Sr2Cu3Al (Cm)

Sr2Cu3Al was derived from Sr2Zn3Al (Cm) by replacing Zn by Cu.

Method
PBEsol: plane-wave DFT (our DFT code), gave the structure
HSE06: hybrid DFT (our DFT code), relaxed for itself

Computing times, on virtual CPUs of a shared AMD EPYC server
Method | k-points | One run
PBEsol (our DFT code) | 9×9×7 | 96 s on 1 CPU
HSE06 (our DFT code) | 7×7×6 | 75 s on 6 CPUs
One run is the wall time to compute the 6-atom cell from scratch, at fixed geometry with those k-points, plus any analysis of its bands, orbitals and charges, which differs between methods.

The plasma energy is the unscreened one, from the bands' slopes on the Fermi surface, which was sampled on a fine grid of its own, and not on the k-mesh. It is not the plasmon's energy, which is shifted by transitions between bands. Among metals that have been measured, Drude fits to optical data mostly come within 10% of such values for simple and noble metals. They are up to about 40% lower for transition metals and their compounds, and lower still for strongly correlated ones. The mean over directions is a root mean square. The resistivity is only the part that phonons cause in a perfect, ordered crystal, by the Boltzmann equation with harmonic phonons and no thermal expansion. In tests, half of 74 compounds measured 1.1 to 2 times r2SCAN's value, or 1.2 to 2.1 times PBEsol's, in part from their defects. A quarter measured more, carbides often several times as much, and a few about a third less than was computed. The mean over directions is the inverse of the mean conductivity, and is near a polycrystal's value. HSE06 tends to make a metal's bands too wide and its moments too large, so a GGA is often nearer to measurement. A review of the runs doubts the volume per atom and formation energy from HSE06 (our DFT code), as this method may have relaxed the cell to another structure than the given one.

Structure
data_Sr2Cu3Al
_symmetry_space_group_name_H-M 'Cm'
_symmetry_Int_Tables_number 8
_cell_length_a 10.279
_cell_length_b 4.478
_cell_length_c 7.384
_cell_angle_alpha 90
_cell_angle_beta 132.38
_cell_angle_gamma 90
loop_
_atom_site_label
_atom_site_fract_x
_atom_site_fract_y
_atom_site_fract_z
Al1 0.2795 0 0.6043
Cu1 0.6154 0 0.4287
Cu2 0.6162 0 0.7838
Cu3 0.2908 0 0.9622
Sr1 0.0103 0 0.0053
Sr2 0.8908 0 0.3835

Stability
At 0 K, PBEsol finds no imaginary vibration in a supercell of 108 atoms.

Properties
Property | PBEsol | HSE06
Formation energy (eV/atom) | −0.040 | −0.065
Volume per atom (Å³) | 20.92 | 23.48
Resistivity from phonons at 300 K (mean over directions), in μΩ cm | 47.3 | n/a
Drude plasma energy (mean over directions), in eV | 3.15 | n/a

It has no band gap in PBEsol. It has none in HSE06 either. Local-orbital rev-vdW-DF2 in the program CP2K has no result, as its relaxation didn't settle in 14 steps. r2SCAN+SOC in our DFT code has no result, as its relaxation didn't settle in 14 steps.